Relaxed structures: W2IrRh

One point defect at a time was put into W2IrRh: W-on-Rh antisite; Ir vacancy. The perfect cell has 32 atoms. Its lattice was held, and the atoms relaxed.

W2IrRh (I4/mmm), relaxed in r2SCAN+D3(BJ)+SOC:
{"group": "I4/mmm", "cell": {"a": 3.875, "c": 7.777}, "sites": [["Ir", "2b", 0, 0, 0.5], ["Rh", "2a", 0, 0, 0], ["W", "4d", 0, 0.5, 0.25]]}

A neutral W-on-Rh antisite in W2IrRh (I4/mmm), 32-atom cell, relaxed in r2SCAN:
{"group": "P4/mmm", "cell": {"a": 7.777, "c": 7.806}, "sites": [["Ir", "1b", 0, 0, 0.5], ["Ir", "1d", 0.5, 0.5, 0.5], ["Ir", "2e", 0, 0.5, 0.5], ["Ir", "4j", 0.2518, 0.2518, 0], ["Rh", "1c", 0.5, 0.5, 0], ["Rh", "2f", 0, 0.5, 0], ["Rh", "4k", 0.2507, 0.2507, 0.5], ["W", "1a", 0, 0, 0], ["W", "8s", 0, 0.2506, 0.2529], ["W", "8t", 0.2506, 0.5, 0.2494]]}

A neutral W-on-Rh antisite in W2IrRh (I4/mmm), 32-atom cell, relaxed in PBEsol:
{"group": "P4/mmm", "cell": {"a": 7.746, "c": 7.773}, "sites": [["Ir", "1b", 0, 0, 0.5], ["Ir", "1d", 0.5, 0.5, 0.5], ["Ir", "2e", 0, 0.5, 0.5], ["Ir", "4j", 0.2518, 0.2518, 0], ["Rh", "1c", 0.5, 0.5, 0], ["Rh", "2f", 0, 0.5, 0], ["Rh", "4k", 0.2507, 0.2507, 0.5], ["W", "1a", 0, 0, 0], ["W", "8s", 0, 0.2505, 0.2528], ["W", "8t", 0.2506, 0.5, 0.2495]]}

A neutral Ir vacancy in W2IrRh (I4/mmm), 32-atom cell, relaxed in r2SCAN:
{"group": "P4/mmm", "cell": {"a": 7.777, "c": 7.806}, "sites": [["Ir", "1d", 0.5, 0.5, 0.5], ["Ir", "2e", 0, 0.5, 0.5], ["Ir", "4j", 0.249, 0.249, 0], ["Rh", "1a", 0, 0, 0], ["Rh", "1c", 0.5, 0.5, 0], ["Rh", "2f", 0, 0.5, 0], ["Rh", "4k", 0.2497, 0.2497, 0.5], ["W", "8s", 0, 0.2468, 0.2549], ["W", "8t", 0.2496, 0.5, 0.2483]]}

A neutral Ir vacancy in W2IrRh (I4/mmm), 32-atom cell, relaxed in PBEsol:
{"group": "P4/mmm", "cell": {"a": 7.746, "c": 7.773}, "sites": [["Ir", "1d", 0.5, 0.5, 0.5], ["Ir", "2e", 0, 0.5, 0.5], ["Ir", "4j", 0.249, 0.249, 0], ["Rh", "1a", 0, 0, 0], ["Rh", "1c", 0.5, 0.5, 0], ["Rh", "2f", 0, 0.5, 0], ["Rh", "4k", 0.2497, 0.2497, 0.5], ["W", "8s", 0, 0.2469, 0.255], ["W", "8t", 0.2493, 0.5, 0.2483]]}

A neutral Ir vacancy in W2IrRh (I4/mmm), 32-atom cell, relaxed in r2SCAN+D3(BJ)+SOC:
{"group": "P4/mmm", "cell": {"a": 7.75, "c": 7.777}, "sites": [["Ir", "1d", 0.5, 0.5, 0.5], ["Ir", "2e", 0, 0.5, 0.5], ["Ir", "4j", 0.249, 0.249, 0], ["Rh", "1a", 0, 0, 0], ["Rh", "1c", 0.5, 0.5, 0], ["Rh", "2f", 0, 0.5, 0], ["Rh", "4k", 0.2495, 0.2495, 0.5], ["W", "8s", 0, 0.2467, 0.255], ["W", "8t", 0.2495, 0.5, 0.2484]]}
